Relaxed structures: MgV2O5

In MgV2O5, one V atom in 12 was replaced by Cu or W. All runs used one cell of 48 atoms, in which the atoms and the lattice relaxed.

Cu substituting for V in MgV2O5 (Cmcm), 1 in 12, spin-polarized, relaxed in r2SCAN:
48
Lattice="5.506 5.021 -0.0014 -5.4667 4.9778 -0.0299 0.0287 -0.0337 11.0221" pbc="T T T"
O 0.03 2.307 0.844
O -1.811 7.339 0.801
O 1.864 7.395 0.859
V 1.831 2.997 1.048
V 0.014 7.992 1.046
V -1.792 2.983 1.074
O -1.769 4.576 1.386
O 1.791 4.587 1.365
O -0.007 9.58 1.378
O 1.842 1.982 2.742
Mg -1.802 6.084 2.734
Mg 1.86 6.129 2.681
O -0.001 6.975 2.744
Mg 0.024 1.087 2.755
O -1.795 1.946 2.751
O 1.922 4.614 4.049
O -1.804 4.567 4.096
O 0.036 9.531 4.085
V -1.848 2.984 4.42
V 1.863 3.032 4.388
V 0.124 7.955 4.444
O 1.834 7.538 4.461
O 0.025 2.381 4.616
O -1.781 7.331 4.569
O 1.863 2.535 6.303
O -1.733 2.663 6.319
O -0.09 7.773 6.255
V 0.043 2.053 6.54
V -1.791 7.04 6.499
O 0.011 0.473 6.867
O 1.412 5.127 6.896
O -1.757 5.468 6.858
Cu 2.207 6.666 6.955
Mg 0.106 8.846 8.108
Mg -1.778 3.906 8.156
O -1.776 7.965 8.208
O 0.018 2.905 8.255
Mg 1.832 3.91 8.331
O 1.933 8.072 8.339
O 0.035 0.34 9.565
O -1.733 5.372 9.565
O 1.962 5.414 9.662
V 0.037 1.918 9.933
V -1.756 6.958 9.894
V 1.913 7.017 9.931
O 1.86 2.602 10.14
O -1.752 2.577 10.202
O 0.053 7.581 10.16

Cu substituting for V in MgV2O5 (Cmcm), 1 in 12, spin-polarized, relaxed in PBEsol:
48
Lattice="5.4693 5.0038 -0.0098 -5.4648 4.9986 -0.0434 0.034 -0.058 11.0159" pbc="T T T"
O 0.028 2.313 0.83
O -1.826 7.367 0.767
O 1.844 7.402 0.841
V 1.826 2.975 1.046
V -0.001 7.97 1.039
V -1.781 2.972 1.08
O 1.792 4.569 1.35
O -0.02 9.564 1.349
O -1.759 4.571 1.374
O -1.782 1.942 2.74
O 1.835 1.964 2.725
Mg -1.818 6.064 2.743
Mg 1.83 6.106 2.686
O -0.023 6.952 2.703
Mg 0.025 1.062 2.765
O 1.913 4.591 4.036
O -1.812 4.534 4.094
O 0.007 9.533 4.063
V -1.869 2.951 4.424
V 1.846 3.008 4.381
O 1.816 7.528 4.421
V 0.079 7.953 4.422
O -1.806 7.327 4.542
O 0.014 2.373 4.598
O -0.105 7.771 6.239
O 1.854 2.567 6.278
O -1.753 2.66 6.295
V 0.035 2.048 6.522
V -1.805 7.043 6.478
O 0.024 0.465 6.846
O -1.814 5.464 6.83
O 1.33 5.133 6.893
Cu 2.179 6.649 6.964
Mg 0.091 8.845 8.044
Mg -1.764 3.923 8.113
O -1.791 7.967 8.207
O 0.005 2.89 8.265
Mg 1.816 3.908 8.286
O 1.915 8.061 8.358
O 0.032 0.329 9.545
O -1.746 5.374 9.545
O 1.912 5.405 9.657
V 0.033 1.908 9.919
V -1.771 6.964 9.867
V 1.883 7.009 9.922
O 1.85 2.551 10.142
O -1.751 2.52 10.215
O 0.039 7.527 10.157

W substituting for V in MgV2O5 (Cmcm), 1 in 12, spin-polarized, relaxed in r2SCAN:
48
Lattice="5.5199 5.0169 0.0111 -5.5199 5.0169 0.0111 0 0.0244 11.0509" pbc="T T T"
O -0.007 2.388 0.866
O -1.833 7.405 0.877
O 1.84 7.369 0.881
V -1.846 3.027 1.079
V 1.84 3.014 1.081
V 0.006 8.044 1.09
O -1.868 4.617 1.413
O 1.84 4.608 1.4
O 0.028 9.634 1.424
Mg 0 1.123 2.741
Mg 1.84 6.118 2.735
O -1.843 1.996 2.767
O 1.84 1.998 2.768
Mg -1.84 6.14 2.752
O 0.003 7.013 2.778
O -1.784 4.63 4.104
O 1.84 4.627 4.13
O -0.056 9.647 4.115
V -1.799 3.034 4.421
V 1.84 3.023 4.448
V -0.041 8.051 4.433
O 0.008 2.382 4.683
O -1.848 7.399 4.694
O 1.84 7.44 4.677
O -1.841 2.638 6.38
O 1.84 2.619 6.374
O 0.001 7.655 6.391
V 0.022 2.003 6.611
V -1.862 7.02 6.622
W 1.84 6.995 6.611
O -0.005 0.404 6.947
O 1.84 5.307 6.934
O -1.835 5.421 6.958
O -0.001 3.039 8.29
O -1.839 8.056 8.302
O 1.84 8.085 8.273
Mg 1.84 3.866 8.379
Mg -1.803 3.962 8.362
Mg -0.037 8.979 8.373
O 1.84 5.471 9.618
O -0.023 0.442 9.669
O -1.817 5.459 9.68
V -0.01 2.038 9.996
V -1.83 7.055 10.007
V 1.84 7.055 10.016
O -1.851 2.704 10.195
O 1.84 2.675 10.205
O 0.011 7.721 10.206

W substituting for V in MgV2O5 (Cmcm), 1 in 12, spin-polarized, relaxed in PBEsol:
48
Lattice="5.5148 5.0185 -0.0005 -5.5148 5.0185 -0.0005 0 -0.0012 10.9749" pbc="T T T"
O -0.003 2.405 0.846
O -1.835 7.423 0.846
O 1.838 7.395 0.846
V -1.843 3.01 1.077
V 1.838 3.007 1.074
V 0.005 8.029 1.076
O -1.866 4.607 1.374
O 1.838 4.604 1.375
O 0.028 9.626 1.373
Mg -0.001 1.101 2.733
O -1.835 1.97 2.736
O 1.838 1.978 2.736
Mg -1.838 6.119 2.732
Mg 1.838 6.112 2.727
O -0.003 6.989 2.735
O -1.775 4.603 4.063
O 1.838 4.602 4.102
O -0.063 9.622 4.062
V -1.803 3.008 4.405
V 1.838 2.997 4.414
V -0.035 8.027 4.404
O 0.018 2.365 4.649
O -1.856 7.384 4.649
O 1.838 7.478 4.586
O -1.817 2.646 6.343
O 1.838 2.593 6.329
O -0.021 7.664 6.343
W 1.838 6.976 6.523
V 0.018 2.007 6.565
V -1.856 7.026 6.565
O -0.012 0.411 6.89
O 1.838 5.285 6.853
O -1.827 5.429 6.89
O 0.004 3.038 8.244
O -1.842 8.057 8.244
O 1.838 8.089 8.211
Mg -1.81 3.938 8.268
Mg 1.838 3.867 8.304
Mg -0.028 8.957 8.267
O -0.019 0.426 9.607
O -1.819 5.445 9.606
O 1.838 5.468 9.556
V -0.008 2.022 9.918
V -1.83 7.04 9.917
V 1.838 7.055 9.916
O 1.838 2.633 10.136
O -1.845 2.654 10.129
O 0.007 7.673 10.128
